Relaxed structures: NbMoCu2Al4

In NbMoCu2Al4, every Cu atom was replaced by Rh, Ag or Ir. Each began in the structure of NbMoCu2Al4, and the atoms and the lattice relaxed within its symmetry.

NbMoCu2Al4 (P-4m2), relaxed in PBEsol (our DFT code):
{"group": "P-4m2", "cell": {"a": 3.664, "c": 8.602}, "sites": [["Al", "1b", 0.5, 0.5, 0], ["Al", "1d", 0, 0, 0.5], ["Al", "2g", 0, 0.5, 0.2463], ["Cu", "2g", 0, 0.5, 0.7533], ["Mo", "1a", 0, 0, 0], ["Nb", "1c", 0.5, 0.5, 0.5]]}

NbMoCu2Al4 (P-4m2), relaxed in LDA (VASP):
{"group": "P-4m2", "cell": {"a": 3.636, "c": 8.568}, "sites": [["Al", "1b", 0.5, 0.5, 0], ["Al", "1d", 0, 0, 0.5], ["Al", "2g", 0, 0.5, 0.2462], ["Cu", "2g", 0, 0.5, 0.7541], ["Mo", "1a", 0, 0, 0], ["Nb", "1c", 0.5, 0.5, 0.5]]}

NbMoCu2Al4 (P-4m2), relaxed in MS-PBEl (VASP):
{"group": "P-4m2", "cell": {"a": 3.677, "c": 8.671}, "sites": [["Al", "1b", 0.5, 0.5, 0], ["Al", "1d", 0, 0, 0.5], ["Al", "2g", 0, 0.5, 0.2465], ["Cu", "2g", 0, 0.5, 0.7537], ["Mo", "1a", 0, 0, 0], ["Nb", "1c", 0.5, 0.5, 0.5]]}

NbMoCu2Al4 (P-4m2), relaxed in HSE06 (our DFT code):
{"group": "P-4m2", "cell": {"a": 3.653, "c": 8.804}, "sites": [["Al", "1b", 0.5, 0.5, 0], ["Al", "1d", 0, 0, 0.5], ["Al", "2g", 0, 0.5, 0.2459], ["Cu", "2g", 0, 0.5, 0.7547], ["Mo", "1a", 0, 0, 0], ["Nb", "1c", 0.5, 0.5, 0.5]]}

NbMoCu2Al4 (P-4m2), relaxed in HSE12s (our DFT code):
{"group": "P-4m2", "cell": {"a": 3.65, "c": 8.818}, "sites": [["Al", "1b", 0.5, 0.5, 0], ["Al", "1d", 0, 0, 0.5], ["Al", "2g", 0, 0.5, 0.2457], ["Cu", "2g", 0, 0.5, 0.7547], ["Mo", "1a", 0, 0, 0], ["Nb", "1c", 0.5, 0.5, 0.5]]}

NbMoRh2Al4 (P-4m2), relaxed in PBEsol (our DFT code):
{"group": "P-4m2", "cell": {"a": 3.762, "c": 8.362}, "sites": [["Al", "1b", 0.5, 0.5, 0], ["Al", "1d", 0, 0, 0.5], ["Al", "2g", 0, 0.5, 0.241], ["Mo", "1a", 0, 0, 0], ["Nb", "1c", 0.5, 0.5, 0.5], ["Rh", "2g", 0, 0.5, 0.7312]]}

NbMoRh2Al4 (P-4m2), relaxed in LDA (VASP):
{"group": "P-4m2", "cell": {"a": 3.735, "c": 8.343}, "sites": [["Al", "1b", 0.5, 0.5, 0], ["Al", "1d", 0, 0, 0.5], ["Al", "2g", 0, 0.5, 0.2409], ["Mo", "1a", 0, 0, 0], ["Nb", "1c", 0.5, 0.5, 0.5], ["Rh", "2g", 0, 0.5, 0.7331]]}

NbMoRh2Al4 (P-4m2), relaxed in r2SCAN+SOC (our DFT code):
{"group": "P-4m2", "cell": {"a": 3.77, "c": 8.422}, "sites": [["Al", "1b", 0.5, 0.5, 0], ["Al", "1d", 0, 0, 0.5], ["Al", "2g", 0, 0.5, 0.2405], ["Mo", "1a", 0, 0, 0], ["Nb", "1c", 0.5, 0.5, 0.5], ["Rh", "2g", 0, 0.5, 0.7304]]}

NbMoRh2Al4 (P-4m2), relaxed in HSE06 (our DFT code):
{"group": "P-4m2", "cell": {"a": 3.766, "c": 8.407}, "sites": [["Al", "1b", 0.5, 0.5, 0], ["Al", "1d", 0, 0, 0.5], ["Al", "2g", 0, 0.5, 0.2385], ["Mo", "1a", 0, 0, 0], ["Nb", "1c", 0.5, 0.5, 0.5], ["Rh", "2g", 0, 0.5, 0.7243]]}

NbMoRh2Al4 (P-4m2), relaxed in HSE12s (our DFT code):
{"group": "P-4m2", "cell": {"a": 3.749, "c": 8.415}, "sites": [["Al", "1b", 0.5, 0.5, 0], ["Al", "1d", 0, 0, 0.5], ["Al", "2g", 0, 0.5, 0.2386], ["Mo", "1a", 0, 0, 0], ["Nb", "1c", 0.5, 0.5, 0.5], ["Rh", "2g", 0, 0.5, 0.7259]]}

NbMoAg2Al4 (P-4m2), relaxed in PBEsol (our DFT code):
{"group": "P-4m2", "cell": {"a": 3.739, "c": 9.027}, "sites": [["Ag", "2g", 0, 0.5, 0.7531], ["Al", "1b", 0.5, 0.5, 0], ["Al", "1d", 0, 0, 0.5], ["Al", "2g", 0, 0.5, 0.2461], ["Mo", "1a", 0, 0, 0], ["Nb", "1c", 0.5, 0.5, 0.5]]}

NbMoAg2Al4 (P-4m2), relaxed in LDA (VASP):
{"group": "P-4m2", "cell": {"a": 3.711, "c": 8.983}, "sites": [["Ag", "2g", 0, 0.5, 0.7536], ["Al", "1b", 0.5, 0.5, 0], ["Al", "1d", 0, 0, 0.5], ["Al", "2g", 0, 0.5, 0.2461], ["Mo", "1a", 0, 0, 0], ["Nb", "1c", 0.5, 0.5, 0.5]]}

NbMoAg2Al4 (P-4m2), relaxed in MS-PBEl (VASP):
{"group": "P-4m2", "cell": {"a": 3.754, "c": 9.093}, "sites": [["Ag", "2g", 0, 0.5, 0.7534], ["Al", "1b", 0.5, 0.5, 0], ["Al", "1d", 0, 0, 0.5], ["Al", "2g", 0, 0.5, 0.2464], ["Mo", "1a", 0, 0, 0], ["Nb", "1c", 0.5, 0.5, 0.5]]}

NbMoAg2Al4 (P-4m2), relaxed in r2SCAN+SOC (our DFT code):
{"group": "P-4m2", "cell": {"a": 3.749, "c": 9.105}, "sites": [["Ag", "2g", 0, 0.5, 0.7534], ["Al", "1b", 0.5, 0.5, 0], ["Al", "1d", 0, 0, 0.5], ["Al", "2g", 0, 0.5, 0.2457], ["Mo", "1a", 0, 0, 0], ["Nb", "1c", 0.5, 0.5, 0.5]]}

NbMoAg2Al4 (P-4m2), relaxed in HSE06 (our DFT code):
{"group": "P-4m2", "cell": {"a": 3.736, "c": 9.178}, "sites": [["Ag", "2g", 0, 0.5, 0.7539], ["Al", "1b", 0.5, 0.5, 0], ["Al", "1d", 0, 0, 0.5], ["Al", "2g", 0, 0.5, 0.2458], ["Mo", "1a", 0, 0, 0], ["Nb", "1c", 0.5, 0.5, 0.5]]}

NbMoAg2Al4 (P-4m2), relaxed in HSE12s (our DFT code):
{"group": "P-4m2", "cell": {"a": 3.733, "c": 9.181}, "sites": [["Ag", "2g", 0, 0.5, 0.7539], ["Al", "1b", 0.5, 0.5, 0], ["Al", "1d", 0, 0, 0.5], ["Al", "2g", 0, 0.5, 0.2456], ["Mo", "1a", 0, 0, 0], ["Nb", "1c", 0.5, 0.5, 0.5]]}

NbMoIr2Al4 (P-4m2), relaxed in PBEsol (our DFT code):
{"group": "P-4m2", "cell": {"a": 3.81, "c": 8.256}, "sites": [["Al", "1b", 0.5, 0.5, 0], ["Al", "1d", 0, 0, 0.5], ["Al", "2g", 0, 0.5, 0.2375], ["Ir", "2g", 0, 0.5, 0.7202], ["Mo", "1a", 0, 0, 0], ["Nb", "1c", 0.5, 0.5, 0.5]]}

NbMoIr2Al4 (P-4m2), relaxed in LDA (VASP):
{"group": "P-4m2", "cell": {"a": 3.77, "c": 8.284}, "sites": [["Al", "1b", 0.5, 0.5, 0], ["Al", "1d", 0, 0, 0.5], ["Al", "2g", 0, 0.5, 0.2387], ["Ir", "2g", 0, 0.5, 0.7272], ["Mo", "1a", 0, 0, 0], ["Nb", "1c", 0.5, 0.5, 0.5]]}

NbMoIr2Al4 (P-4m2), relaxed in r2SCAN+SOC (our DFT code):
{"group": "P-4m2", "cell": {"a": 3.814, "c": 8.304}, "sites": [["Al", "1b", 0.5, 0.5, 0], ["Al", "1d", 0, 0, 0.5], ["Al", "2g", 0, 0.5, 0.2381], ["Ir", "2g", 0, 0.5, 0.7223], ["Mo", "1a", 0, 0, 0], ["Nb", "1c", 0.5, 0.5, 0.5]]}

NbMoIr2Al4 (P-4m2), relaxed in HSE06 (our DFT code):
{"group": "P-4m2", "cell": {"a": 3.845, "c": 8.222}, "sites": [["Al", "1b", 0.5, 0.5, 0], ["Al", "1d", 0, 0, 0.5], ["Al", "2g", 0, 0.5, 0.2336], ["Ir", "2g", 0, 0.5, 0.7089], ["Mo", "1a", 0, 0, 0], ["Nb", "1c", 0.5, 0.5, 0.5]]}

NbMoIr2Al4 (P-4m2), relaxed in HSE12s (our DFT code):
{"group": "P-4m2", "cell": {"a": 3.829, "c": 8.228}, "sites": [["Al", "1b", 0.5, 0.5, 0], ["Al", "1d", 0, 0, 0.5], ["Al", "2g", 0, 0.5, 0.234], ["Ir", "2g", 0, 0.5, 0.71], ["Mo", "1a", 0, 0, 0], ["Nb", "1c", 0.5, 0.5, 0.5]]}

NbMoAg2Al4 (P-4m2), held on the lattice of NbMoCu2Al4, relaxed in r2SCAN (our DFT code):
{"group": "P-4m2", "cell": {"a": 3.671, "c": 8.657}, "sites": [["Ag", "2g", 0, 0.5, 0.7525], ["Al", "1b", 0.5, 0.5, 0], ["Al", "1d", 0, 0, 0.5], ["Al", "2g", 0, 0.5, 0.2463], ["Mo", "1a", 0, 0, 0], ["Nb", "1c", 0.5, 0.5, 0.5]]}

NbMoAg2Al4 (P-4m2), held on the lattice of NbMoCu2Al4, relaxed in PBEsol (our DFT code):
{"group": "P-4m2", "cell": {"a": 3.664, "c": 8.601}, "sites": [["Ag", "2g", 0, 0.5, 0.7524], ["Al", "1b", 0.5, 0.5, 0], ["Al", "1d", 0, 0, 0.5], ["Al", "2g", 0, 0.5, 0.2466], ["Mo", "1a", 0, 0, 0], ["Nb", "1c", 0.5, 0.5, 0.5]]}

NbMoAg2Al4 (P-4m2), held on the lattice of NbMoCu2Al4, relaxed in LDA (VASP):
{"group": "P-4m2", "cell": {"a": 3.636, "c": 8.569}, "sites": [["Ag", "2g", 0, 0.5, 0.753], ["Al", "1b", 0.5, 0.5, 0], ["Al", "1d", 0, 0, 0.5], ["Al", "2g", 0, 0.5, 0.2466], ["Mo", "1a", 0, 0, 0], ["Nb", "1c", 0.5, 0.5, 0.5]]}

NbMoAg2Al4 (P-4m2), held on the lattice of NbMoCu2Al4, relaxed in r2SCAN+SOC (our DFT code):
{"group": "P-4m2", "cell": {"a": 3.67, "c": 8.663}, "sites": [["Ag", "2g", 0, 0.5, 0.7526], ["Al", "1b", 0.5, 0.5, 0], ["Al", "1d", 0, 0, 0.5], ["Al", "2g", 0, 0.5, 0.2464], ["Mo", "1a", 0, 0, 0], ["Nb", "1c", 0.5, 0.5, 0.5]]}

NbMoAg2Al4 (P-4m2), held on the lattice of NbMoCu2Al4, relaxed in HSE06 (our DFT code):
{"group": "P-4m2", "cell": {"a": 3.653, "c": 8.803}, "sites": [["Ag", "2g", 0, 0.5, 0.7534], ["Al", "1b", 0.5, 0.5, 0], ["Al", "1d", 0, 0, 0.5], ["Al", "2g", 0, 0.5, 0.2467], ["Mo", "1a", 0, 0, 0], ["Nb", "1c", 0.5, 0.5, 0.5]]}

NbMoAg2Al4 (P-4m2), held on the lattice of NbMoCu2Al4, relaxed in HSE12s (our DFT code):
{"group": "P-4m2", "cell": {"a": 3.65, "c": 8.817}, "sites": [["Ag", "2g", 0, 0.5, 0.7534], ["Al", "1b", 0.5, 0.5, 0], ["Al", "1d", 0, 0, 0.5], ["Al", "2g", 0, 0.5, 0.2465], ["Mo", "1a", 0, 0, 0], ["Nb", "1c", 0.5, 0.5, 0.5]]}
